Crystal record: ScNi6Al6 (Immm)

The starting structure is that of ScFe6Ga6 (Immm), with Fe replaced by Ni, and Ga replaced by Al.

Method
VASP relaxed the atoms and the lattice in PBE, with PBE PAW potentials (Al, Sc_sv, Ni_pv), a 520 eV cutoff, Gaussian smearing of 0.1 eV and 6×6×6 k-points along the computed cell's own vectors. The spins are collinear and spin–orbit coupling is left out, so no moment has an orbital part. An atom's moment is the part within a sphere round it, so the atoms' moments needn't add up to the cell's.

Computing times, on virtual CPUs of a shared Intel Xeon server
Method | k-points | Work | Runs | Total CPU time
PBE (VASP) | 6×6×6 | 1 cell of 13 atoms, relaxed | 6 | 4.7 h
A total includes any relaxation, mostly from another method's geometry, and further runs for band edges, spin states, other properties or references, whose cells and meshes can differ.

The PBE formation energy is against the pure elements, each relaxed by the same method, and has no fitted corrections. In a test on known compounds, such values lay typically 0.05 eV per atom from measured enthalpies, and over 0.18 in one case of ten. It doesn't show whether the crystal is stable against other compounds.

Results
Net spin moment of the 13-atom cell: PBE gives 0.00 μB
Formation energy: PBE gives −0.599 eV/atom
Volume: PBE gives 13.25 Å³ per atom

In PBE the state given has no atom with a moment of 0.1 μB or more, and no gap or one of under 0.1 eV. Its spins started with sizes of 1.5 μB on Ni. The crystal was first relaxed from a start with parallel spins, and two other patterns of signs were then tried at that geometry. Both ended with much the same moments as the first. An order that wasn't tried may lie lower. The relaxation kept the symmetry of the atoms and their starting spins. Any distortions of under 0.02 Å were then averaged out.

Structure
The crystal is orthorhombic (Immm). Its 13-atom cell in POSCAR format:
ScNi6Al6
1.0
-2.4561 4.1063 4.2701
2.4561 -4.1063 4.2701
2.4561 4.1063 -4.2701
Al Sc Ni
6 1 6
Direct
0.3364 0.5 0.8364
0.3439 0.8439 0.5
0.6561 0.1561 0.5
0.8148 0.8148 0
0.1852 0.1852 0
0.6636 0.5 0.1636
0 0.5 0.5
0.7648 0 0.7648
0 0.5 0
0 0 0.5
0.5 0.5 0.5
0.5 0 0
0.2352 0 0.2352

Spin moments in μB, in the same order of atoms:
PBE: 0.00 0.00 0.00 0.00 0.00 0.00 0.00 0.00 0.00 0.00 0.00 0.00 0.00